Computed properties of Mg2Pb2PAs3 (C2)

This crystal was derived from Mg2Sn2PAs3 (C2) by replacing Sn by Pb.

The geometry is from r2SCAN (our DFT code, 500 eV cutoff) under symmetry constraints. Values from the hybrid HSE06 (our DFT code), PBEsol (our DFT code) and the machine-learned potential PET-OMAD-S follow a separate relaxation.

Computing times, on virtual CPUs of a shared AMD EPYC server
Method | k-points | One run
r2SCAN (our DFT code) | 5×5×5 | 2.3 min on 1 CPU
r2SCAN (VASP) | 5×5×5 | not given
PBEsol (our DFT code) | 5×5×5 | 72 s on 1 CPU
MGGAC (VASP) | 5×5×5 | not given
PBEsol0 (VASP) | 3×3×3 | not given
HSE06 (our DFT code) | 3×3×3 | 2.1 min on 1 CPU
PET-OMAD-S | n/a | under 1 s on 1 CPU
One run is the wall time to compute the 8-atom cell from scratch, at fixed geometry with those k-points, plus any analysis of its bands, orbitals and charges, which differs between methods. Semilocal runs correct the energies, forces and stresses of HSE06 (our DFT code) for a coarse k-mesh, and a single run's time leaves them out.

Spin-orbit coupling is left out of the properties listed below, though the crystal holds Pb. The formation energy's elemental references include orthorhombic P. The HSE06 k-mesh is coarse, which can put its gap about 0.05 eV off.

The crystal is monoclinic (C2). Its primitive cell in extended XYZ format, in Å:
8
Lattice="6.8172 -3.0673 0.0602 6.8172 3.0673 0.0602 -2.7467 0 5.4282" pbc="T T T"
Mg -0.724 0.007 4.691
Mg 11.612 0.007 0.857
P 5.444 1.611 2.774
As 6.817 -1.555 0.06
As 8.119 -1.476 4.255
As 2.769 -1.476 1.294
Pb 7.482 0.072 2.125
Pb 3.405 0.072 3.424

Mg has 3 As at 2.62 to 2.63 and 1 P at 2.54 Å.

At 0 K, r2SCAN finds no imaginary vibration at the zone centre.

Property | r2SCAN | HSE06 | PBEsol | PET-OMAD-S
Band gap (eV) | 0.30 | 0.57 | 0.00 | n/a
Formation energy (eV/atom) | −0.260 | −0.217 | −0.092 | −0.067
Volume per atom (Å³) | 28.50 | 28.39 | 28.28 | 28.25
Bulk modulus (GPa) | n/a | n/a | 47 | 45
Harmonic-mean electron mass (m_e) | 0.042 | 0.057 | n/a | n/a
Harmonic-mean hole mass (m_e) | 0.10 | 0.13 | n/a | n/a

In r2SCAN the gap is direct; the valence edge is mainly As p. The hybrid PBEsol0 in the program VASP disagrees on the band gap, giving 1.04 eV. MGGAC in the program VASP disagrees on the band gap, giving 0.91 eV.